Relaxed structures: MgPb7Se8

In MgPb7Se8, a fraction x of the Se atoms was replaced by S. Every composition used one cell of 16 atoms with 8 of these sites, and the atoms and the lattice relaxed.

MgPb7Se8 (C2/m), relaxed in PBEsol (VASP):
{"group": "C2/m", "cell": {"a": 27.912, "b": 4.26, "c": 7.412, "beta": 94.85}, "sites": [["Mg", "2c", 0, 0, 0.5], ["Pb", "2b", 0, 0.5, 0], ["Pb", "4i", 0.1212, 0, 0.8702], ["Pb", "4i", 0.1226, 0.5, 0.3774], ["Pb", "4i", 0.2496, 0, 0.2476], ["Se", "4i", 0.0547, 0.5, 0.666], ["Se", "4i", 0.0582, 0, 0.2081], ["Se", "4i", 0.1845, 0.5, 0.0544], ["Se", "4i", 0.1872, 0, 0.5699]]}

MgPb7Se7S (Cm), relaxed in PBEsol (VASP):
{"group": "Cm", "cell": {"a": 27.782, "b": 4.241, "c": 7.386, "beta": 94.86}, "sites": [["Mg", "2a", 0.0001, 0, 0.4972], ["Pb", "2a", 0.0012, 0.5, 0.0031], ["Pb", "2a", 0.1224, 0, 0.8632], ["Pb", "2a", 0.1251, 0.5, 0.3837], ["Pb", "2a", 0.2477, 0.5, 0.7451], ["Pb", "2a", 0.2485, 0, 0.2521], ["Pb", "2a", 0.3774, 0, 0.6249], ["Pb", "2a", 0.3777, 0.5, 0.1264], ["S", "2a", 0.1871, 0, 0.5719], ["Se", "2a", 0.0547, 0.5, 0.6651], ["Se", "2a", 0.0604, 0, 0.2102], ["Se", "2a", 0.1844, 0.5, 0.0541], ["Se", "2a", 0.3127, 0.5, 0.4309], ["Se", "2a", 0.3132, 0, 0.9446], ["Se", "2a", 0.4423, 0.5, 0.794], ["Se", "2a", 0.445, 0, 0.3336]]}

MgPb7Se4S4 (Cm), relaxed in PBEsol (VASP):
{"group": "Cm", "cell": {"a": 27.466, "b": 4.18, "c": 7.301, "beta": 95.0}, "sites": [["Mg", "2a", 0.0007, 0, 0.5049], ["Pb", "2a", 0.119, 0.5, 0.3597], ["Pb", "2a", 0.1241, 0, 0.8841], ["Pb", "2a", 0.2488, 0.5, 0.7511], ["Pb", "2a", 0.2509, 0, 0.2537], ["Pb", "2a", 0.3778, 0.5, 0.1385], ["Pb", "2a", 0.3784, 0, 0.6257], ["Pb", "2a", 0.4987, 0, 0.9939], ["S", "2a", 0.0554, 0, 0.2057], ["S", "2a", 0.1872, 0.5, 0.0541], ["S", "2a", 0.3136, 0.5, 0.4293], ["S", "2a", 0.4425, 0.5, 0.7858], ["Se", "2a", 0.057, 0.5, 0.6671], ["Se", "2a", 0.1845, 0, 0.5658], ["Se", "2a", 0.3152, 0, 0.9451], ["Se", "2a", 0.4463, 0, 0.3355]]}

MgPb7SeS7 (Cm), relaxed in PBEsol (VASP):
{"group": "Cm", "cell": {"a": 27.059, "b": 4.125, "c": 7.21, "beta": 94.81}, "sites": [["Mg", "2a", 0.0034, 0, 0.5082], ["Pb", "2a", 0.001, 0.5, 0.9945], ["Pb", "2a", 0.1215, 0.5, 0.3752], ["Pb", "2a", 0.1232, 0, 0.871], ["Pb", "2a", 0.2493, 0.5, 0.7508], ["Pb", "2a", 0.2499, 0, 0.2499], ["Pb", "2a", 0.3763, 0.5, 0.1273], ["Pb", "2a", 0.3773, 0, 0.6288], ["S", "2a", 0.0554, 0.5, 0.6619], ["S", "2a", 0.0578, 0, 0.2118], ["S", "2a", 0.1847, 0.5, 0.0514], ["S", "2a", 0.1863, 0, 0.5723], ["S", "2a", 0.3128, 0.5, 0.4282], ["S", "2a", 0.3129, 0, 0.9471], ["S", "2a", 0.443, 0.5, 0.7884], ["Se", "2a", 0.445, 0, 0.3333]]}

MgPb7S8 (C2/m), relaxed in PBEsol (VASP):
{"group": "C2/m", "cell": {"a": 26.899, "b": 4.11, "c": 7.178, "beta": 94.71}, "sites": [["Mg", "2c", 0, 0, 0.5], ["Pb", "2b", 0, 0.5, 0], ["Pb", "4i", 0.1214, 0.5, 0.3779], ["Pb", "4i", 0.1216, 0, 0.8688], ["Pb", "4i", 0.2498, 0, 0.2475], ["S", "4i", 0.0543, 0.5, 0.6636], ["S", "4i", 0.0571, 0, 0.213], ["S", "4i", 0.1845, 0.5, 0.0514], ["S", "4i", 0.1869, 0, 0.5732]]}
